Relaxed structures: Pd2Sn

The amount of Pb in Pd2Sn was varied, by putting it in place of one Sn atom (11-fold site) in cells of 27 and 18 atoms. In each cell the atoms and the lattice relaxed.

Pd2Sn (P-62m), relaxed in PBEsol:
{"group": "P-62m", "cell": {"a": 7.379, "c": 3.169}, "sites": [["Pd", "3f", 0, 0.6265, 0], ["Pd", "3g", 0, 0.2916, 0.5], ["Sn", "1a", 0, 0, 0], ["Sn", "2d", "1/3", "2/3", 0.5]]}

Pd2Sn (P-62m), relaxed in r2SCAN+SOC:
{"group": "P-62m", "cell": {"a": 7.401, "c": 3.222}, "sites": [["Pd", "3f", 0, 0.6246, 0], ["Pd", "3g", 0, 0.2897, 0.5], ["Sn", "1a", 0, 0, 0], ["Sn", "2d", "1/3", "2/3", 0.5]]}

Pd2Sn (P-62m), relaxed in HISS:
{"group": "P-62m", "cell": {"a": 7.337, "c": 3.24}, "sites": [["Pd", "3f", 0, 0.6213, 0], ["Pd", "3g", 0, 0.2862, 0.5], ["Sn", "1a", 0, 0, 0], ["Sn", "2d", "1/3", "2/3", 0.5]]}

Pd2Sn (P-62m), relaxed in HSE06:
{"group": "P-62m", "cell": {"a": 7.362, "c": 3.246}, "sites": [["Pd", "3f", 0, 0.6223, 0], ["Pd", "3g", 0, 0.2873, 0.5], ["Sn", "1a", 0, 0, 0], ["Sn", "2d", "1/3", "2/3", 0.5]]}

Pb substituting for Sn (11-fold site) in Pd2Sn (P-62m), 11.1% Pb, relaxed in r2SCAN:
{"group": "P-6", "cell": {"a": 7.358, "c": 9.913}, "sites": [["Pb", "1e", "2/3", "1/3", 0], ["Pd", "3j", 0.0061, 0.2846, 0], ["Pd", "3k", 0.0004, 0.6232, 0.5], ["Pd", "6l", 0.0065, 0.6264, 0.1712], ["Pd", "6l", 0.2882, 0.0014, 0.3346], ["Sn", "1b", 0, 0, 0.5], ["Sn", "1c", "1/3", "2/3", 0], ["Sn", "2g", 0, 0, 0.1691], ["Sn", "2h", "1/3", "2/3", 0.335], ["Sn", "2i", "2/3", "1/3", 0.3348]]}

Pb substituting for Sn (11-fold site) in Pd2Sn (P-62m), 11.1% Pb, relaxed in PBEsol:
{"group": "P-6", "cell": {"a": 7.359, "c": 9.665}, "sites": [["Pb", "1e", "2/3", "1/3", 0], ["Pd", "3j", 0.0056, 0.2879, 0], ["Pd", "3k", 0.0005, 0.6259, 0.5], ["Pd", "6l", 0.0053, 0.6286, 0.1705], ["Pd", "6l", 0.2911, 0.0012, 0.3344], ["Sn", "1b", 0, 0, 0.5], ["Sn", "1c", "1/3", "2/3", 0], ["Sn", "2g", 0, 0, 0.1689], ["Sn", "2h", "1/3", "2/3", 0.3346], ["Sn", "2i", "2/3", "1/3", 0.3346]]}

Pb substituting for Sn (11-fold site) in Pd2Sn (P-62m), 11.1% Pb, relaxed in r2SCAN+SOC:
{"group": "P-6", "cell": {"a": 7.353, "c": 9.92}, "sites": [["Pb", "1e", "2/3", "1/3", 0], ["Pd", "3j", 0.0058, 0.2846, 0], ["Pd", "3k", 0.0004, 0.6231, 0.5], ["Pd", "6l", 0.0062, 0.6261, 0.1712], ["Pd", "6l", 0.288, 0.0013, 0.3345], ["Sn", "1b", 0, 0, 0.5], ["Sn", "1c", "1/3", "2/3", 0], ["Sn", "2g", 0, 0, 0.169], ["Sn", "2h", "1/3", "2/3", 0.3349], ["Sn", "2i", "2/3", "1/3", 0.3348]]}

Pb substituting for Sn (11-fold site) in Pd2Sn (P-62m), 11.1% Pb, relaxed in HISS:
{"group": "P-6", "cell": {"a": 7.287, "c": 9.979}, "sites": [["Pb", "1e", "2/3", "1/3", 0], ["Pd", "3j", 0.0053, 0.2805, 0], ["Pd", "3k", 0.0007, 0.6197, 0.5], ["Pd", "6l", 0.0062, 0.6226, 0.1703], ["Pd", "6l", 0.2844, 0.0014, 0.3346], ["Sn", "1b", 0, 0, 0.5], ["Sn", "1c", "1/3", "2/3", 0], ["Sn", "2g", 0, 0, 0.1691], ["Sn", "2h", "1/3", "2/3", 0.3349], ["Sn", "2i", "2/3", "1/3", 0.3348]]}

Pb substituting for Sn (11-fold site) in Pd2Sn (P-62m), 11.1% Pb, relaxed in HSE06:
{"group": "P-6", "cell": {"a": 7.318, "c": 9.979}, "sites": [["Pb", "1e", "2/3", "1/3", 0], ["Pd", "3j", 0.0055, 0.282, 0], ["Pd", "3k", 0.0006, 0.6209, 0.5], ["Pd", "6l", 0.0062, 0.6239, 0.1705], ["Pd", "6l", 0.2856, 0.0013, 0.3345], ["Sn", "1b", 0, 0, 0.5], ["Sn", "1c", "1/3", "2/3", 0], ["Sn", "2g", 0, 0, 0.1691], ["Sn", "2h", "1/3", "2/3", 0.3349], ["Sn", "2i", "2/3", "1/3", 0.3346]]}

Pb substituting for Sn (11-fold site) in Pd2Sn (P-62m), 16.7% Pb, relaxed in r2SCAN:
{"group": "P-6", "cell": {"a": 7.417, "c": 6.506}, "sites": [["Pb", "1a", 0, 0, 0], ["Pd", "3j", 0.385, 0.339, 0], ["Pd", "3k", 0.3751, 0.3305, 0.5], ["Pd", "6l", 0.0447, 0.3399, 0.2555], ["Sn", "1b", 0, 0, 0.5], ["Sn", "1c", "1/3", "2/3", 0], ["Sn", "1d", "1/3", "2/3", 0.5], ["Sn", "2i", "2/3", "1/3", 0.2526]]}

Pb substituting for Sn (11-fold site) in Pd2Sn (P-62m), 16.7% Pb, relaxed in PBEsol:
{"group": "P-6", "cell": {"a": 7.408, "c": 6.361}, "sites": [["Pb", "1a", 0, 0, 0], ["Pd", "3j", 0.3815, 0.3385, 0], ["Pd", "3k", 0.3728, 0.331, 0.5], ["Pd", "6l", 0.0418, 0.3388, 0.2546], ["Sn", "1b", 0, 0, 0.5], ["Sn", "1c", "1/3", "2/3", 0], ["Sn", "1d", "1/3", "2/3", 0.5], ["Sn", "2i", "2/3", "1/3", 0.2522]]}

Pb substituting for Sn (11-fold site) in Pd2Sn (P-62m), 16.7% Pb, relaxed in r2SCAN+SOC:
{"group": "P-6", "cell": {"a": 7.415, "c": 6.504}, "sites": [["Pb", "1a", 0, 0, 0], ["Pd", "3j", 0.3846, 0.3387, 0], ["Pd", "3k", 0.3753, 0.3307, 0.5], ["Pd", "6l", 0.0446, 0.3397, 0.2555], ["Sn", "1b", 0, 0, 0.5], ["Sn", "1c", "1/3", "2/3", 0], ["Sn", "1d", "1/3", "2/3", 0.5], ["Sn", "2i", "2/3", "1/3", 0.2525]]}

Pb substituting for Sn (11-fold site) in Pd2Sn (P-62m), 16.7% Pb, relaxed in HISS:
{"group": "P-6", "cell": {"a": 7.354, "c": 6.535}, "sites": [["Pb", "1a", 0, 0, 0], ["Pd", "3j", 0.3878, 0.3384, 0], ["Pd", "3k", 0.3787, 0.3307, 0.5], ["Pd", "6l", 0.0479, 0.3396, 0.2546], ["Sn", "1b", 0, 0, 0.5], ["Sn", "1c", "1/3", "2/3", 0], ["Sn", "1d", "1/3", "2/3", 0.5], ["Sn", "2i", "2/3", "1/3", 0.2525]]}

Pb substituting for Sn (11-fold site) in Pd2Sn (P-62m), 16.7% Pb, relaxed in HSE06:
{"group": "P-6", "cell": {"a": 7.381, "c": 6.541}, "sites": [["Pb", "1a", 0, 0, 0], ["Pd", "3j", 0.3867, 0.3385, 0], ["Pd", "3k", 0.3775, 0.3307, 0.5], ["Pd", "6l", 0.0467, 0.3396, 0.2547], ["Sn", "1b", 0, 0, 0.5], ["Sn", "1c", "1/3", "2/3", 0], ["Sn", "1d", "1/3", "2/3", 0.5], ["Sn", "2i", "2/3", "1/3", 0.2525]]}
